Relaxed structures: NbRu3

In NbRu3, one Nb atom in 8 was replaced by Al or Zn. All runs used one cell of 32 atoms, in which the atoms and the lattice relaxed.

NbRu3 (Pm-3m), relaxed in HSEsol:
{"group": "Pm-3m", "cell": {"a": 3.823}, "sites": [["Nb", "1a", 0, 0, 0], ["Ru", "3c", 0, 0.5, 0.5]]}

Al substituting for Nb in NbRu3 (Pm-3m), 1 in 8, relaxed in r2SCAN:
{"group": "Pm-3m", "cell": {"a": 7.727}, "sites": [["Al", "1a", 0, 0, 0], ["Nb", "1b", 0.5, 0.5, 0.5], ["Nb", "3c", 0, 0.5, 0.5], ["Nb", "3d", 0, 0, 0.5], ["Ru", "12i", 0, 0.2465, 0.2465], ["Ru", "12j", 0.2504, 0.2504, 0.5]]}

Al substituting for Nb in NbRu3 (Pm-3m), 1 in 8, relaxed in PBEsol:
{"group": "Pm-3m", "cell": {"a": 7.688}, "sites": [["Al", "1a", 0, 0, 0], ["Nb", "1b", 0.5, 0.5, 0.5], ["Nb", "3c", 0, 0.5, 0.5], ["Nb", "3d", 0, 0, 0.5], ["Ru", "12i", 0, 0.247, 0.247], ["Ru", "12j", 0.2503, 0.2503, 0.5]]}

Al substituting for Nb in NbRu3 (Pm-3m), 1 in 8, relaxed in HSE06:
{"group": "Pm-3m", "cell": {"a": 7.679}, "sites": [["Al", "1a", 0, 0, 0], ["Nb", "1b", 0.5, 0.5, 0.5], ["Nb", "3c", 0, 0.5, 0.5], ["Nb", "3d", 0, 0, 0.5], ["Ru", "12i", 0, 0.2462, 0.2462], ["Ru", "12j", 0.2506, 0.2506, 0.5]]}

Al substituting for Nb in NbRu3 (Pm-3m), 1 in 8, relaxed in HSEsol:
{"group": "Pm-3m", "cell": {"a": 7.63}, "sites": [["Al", "1a", 0, 0, 0], ["Nb", "1b", 0.5, 0.5, 0.5], ["Nb", "3c", 0, 0.5, 0.5], ["Nb", "3d", 0, 0, 0.5], ["Ru", "12i", 0, 0.2464, 0.2464], ["Ru", "12j", 0.2505, 0.2505, 0.5]]}

Zn substituting for Nb in NbRu3 (Pm-3m), 1 in 8, relaxed in r2SCAN:
{"group": "Pm-3m", "cell": {"a": 7.725}, "sites": [["Nb", "1b", 0.5, 0.5, 0.5], ["Nb", "3c", 0, 0.5, 0.5], ["Nb", "3d", 0, 0, 0.5], ["Ru", "12i", 0, 0.2456, 0.2456], ["Ru", "12j", 0.2507, 0.2507, 0.5], ["Zn", "1a", 0, 0, 0]]}

Zn substituting for Nb in NbRu3 (Pm-3m), 1 in 8, relaxed in PBEsol:
{"group": "Pm-3m", "cell": {"a": 7.685}, "sites": [["Nb", "1b", 0.5, 0.5, 0.5], ["Nb", "3c", 0, 0.5, 0.5], ["Nb", "3d", 0, 0, 0.5], ["Ru", "12i", 0, 0.2461, 0.2461], ["Ru", "12j", 0.2505, 0.2505, 0.5], ["Zn", "1a", 0, 0, 0]]}

Zn substituting for Nb in NbRu3 (Pm-3m), 1 in 8, relaxed in r2SCAN+SOC:
{"group": "Pm-3m", "cell": {"a": 7.725}, "sites": [["Nb", "1b", 0.5, 0.5, 0.5], ["Nb", "3c", 0, 0.5, 0.5], ["Nb", "3d", 0, 0, 0.5], ["Ru", "12i", 0, 0.2453, 0.2453], ["Ru", "12j", 0.2507, 0.2507, 0.5], ["Zn", "1a", 0, 0, 0]]}

Zn substituting for Nb in NbRu3 (Pm-3m), 1 in 8, relaxed in HSE06:
{"group": "Pm-3m", "cell": {"a": 7.679}, "sites": [["Nb", "1b", 0.5, 0.5, 0.5], ["Nb", "3c", 0, 0.5, 0.5], ["Nb", "3d", 0, 0, 0.5], ["Ru", "12i", 0, 0.2448, 0.2448], ["Ru", "12j", 0.2509, 0.2509, 0.5], ["Zn", "1a", 0, 0, 0]]}

Zn substituting for Nb in NbRu3 (Pm-3m), 1 in 8, relaxed in HSEsol:
{"group": "Pm-3m", "cell": {"a": 7.63}, "sites": [["Nb", "1b", 0.5, 0.5, 0.5], ["Nb", "3c", 0, 0.5, 0.5], ["Nb", "3d", 0, 0, 0.5], ["Ru", "12i", 0, 0.2449, 0.2449], ["Ru", "12j", 0.2508, 0.2508, 0.5], ["Zn", "1a", 0, 0, 0]]}
